Relaxed structures: HfZrC2

One point defect at a time was put into HfZrC2: Hf-on-Zr antisite; Hf interstitial. The perfect cell has 28 atoms. Its lattice was held, and the atoms relaxed.

A neutral Hf-on-Zr antisite in HfZrC2 (R-3m), 28-atom cell, relaxed in PBE (Quantum ESPRESSO):
{"group": "R-3", "cell": {"a": 8.757, "c": 16.213}, "sites": [["C", "6c", 0, 0, 0.249], ["C", "18f", 0.0473, 0.8105, 0.916], ["C", "18f", 0.0478, 0.8095, 0.4178], ["Hf", "3a", 0, 0, 0], ["Hf", "3b", 0, 0, 0.5], ["Hf", "18f", 0.0473, 0.8093, 0.1667], ["Zr", "18f", 0.0478, 0.8094, 0.6667]]}

A neutral Hf interstitial in HfZrC2 (R-3m), 28-atom cell, relaxed in PBE (Quantum ESPRESSO):
{"group": "R3", "cell": {"a": 8.757, "c": 16.213}, "sites": [["C", "3a", 0, 0, 0.4565], ["C", "3a", 0, 0, 0.9654], ["C", "9b", 0.0462, 0.8124, 0.1267], ["C", "9b", 0.0465, 0.8069, 0.634], ["C", "9b", 0.1395, 0.4327, 0.465], ["C", "9b", 0.1531, 0.4304, 0.9669], ["Hf", "3a", 0, 0, 0.584], ["Hf", "3a", 0, 0, 0.7374], ["Hf", "9b", 0.0505, 0.8116, 0.3825], ["Hf", "9b", 0.1461, 0.4318, 0.7113], ["Zr", "3a", 0, 0, 0.2135], ["Zr", "9b", 0.0378, 0.799, 0.8832], ["Zr", "9b", 0.101, 0.3726, 0.2078]]}
